Computed properties of Au4SnGeSb2 (Imma)

Au4SnGeSb2 was built from Au4SnGeSb2 (P2/m) by rearranging the Sn and Sb atoms into a pattern of space group Imma.

Method
Our DFT code relaxed the cell in r2SCAN, with our DFT code's soft PAW datasets, plane waves to 500 eV, Gaussian smearing of 0.1 eV. A copy was also relaxed with PBEsol (our DFT code) and the machine-learned potential PET-MAD-S 1.6.

Computing times, on virtual CPUs of a shared AMD EPYC server
Method | k-points | One run
r2SCAN (our DFT code) | 5×5×5 | 71 s on 2 CPUs
r2SCAN (VASP) | 5×5×5 | not given
PBEsol (our DFT code) | 5×5×5 | 93 s on 1 CPU
mBEEF (VASP) | 5×5×5 | not given
r2SCAN+SOC (our DFT code) | 5×5×5 | 66 s on 8 CPUs
HSE06 (our DFT code) | 5×5×5 | 52 s on 16 CPUs
PET-MAD-S 1.6 | n/a | under 1 s on 1 CPU
One run is the wall time to compute the 16-atom cell from scratch, at fixed geometry with those k-points, plus any analysis of its bands, orbitals and charges, which differs between methods.

The density of states is a broadened average over interpolated bands, and can be 20% or more from the value at the Fermi level itself. The k-mesh alone can make changes of about 3% in the density of states, so its trend here is hardly resolved.

Properties
Method | Formation energy (eV/atom) | Volume per atom (Å³) | Bulk modulus (GPa) | Density of states within 0.4 eV of E_F (states/eV per atom)
r2SCAN | 0.018 | 22.17 | n/a | 0.41
PBEsol | −0.037 | 21.64 | 94 | 0.42
PET-MAD-S 1.6 | 0.075 | 22.17 | n/a | n/a

It has no band gap in r2SCAN. It has none in HSE06 either.

Stability
At 0 K, PBEsol finds no imaginary vibration at the zone centre, though PET-MAD-S 1.6 finds almost no stiffness against one strain. In r2SCAN another ordering, of space group Cmmm, lies 4 meV/atom lower.

Structure
The crystal is orthorhombic (Imma). Its primitive cell in fractional coordinates:
a, b, c = 7.947, 7.947, 7.764 Å; α, β, γ = 119.24°, 119.24°, 61.59°
Ge 0 0.5 0.5
Ge 0.5 0 0.5
Sn 0 0 0
Sn 0.5 0.5 0.5
Sb 0.5 0.5 0
Sb 0.5 0 0
Sb 0 0.5 0
Sb 0 0 0.5
Au 0.75 0.75 0.2657
Au 0.25 0.25 0.2682
Au 0.25 0.25 0.7343
Au 0.75 0.75 0.7318
Au 0.2415 0.7415 0.7415
Au 0.7415 0.2415 0.7415
Au 0.2585 0.7585 0.2585
Au 0.7585 0.2585 0.2585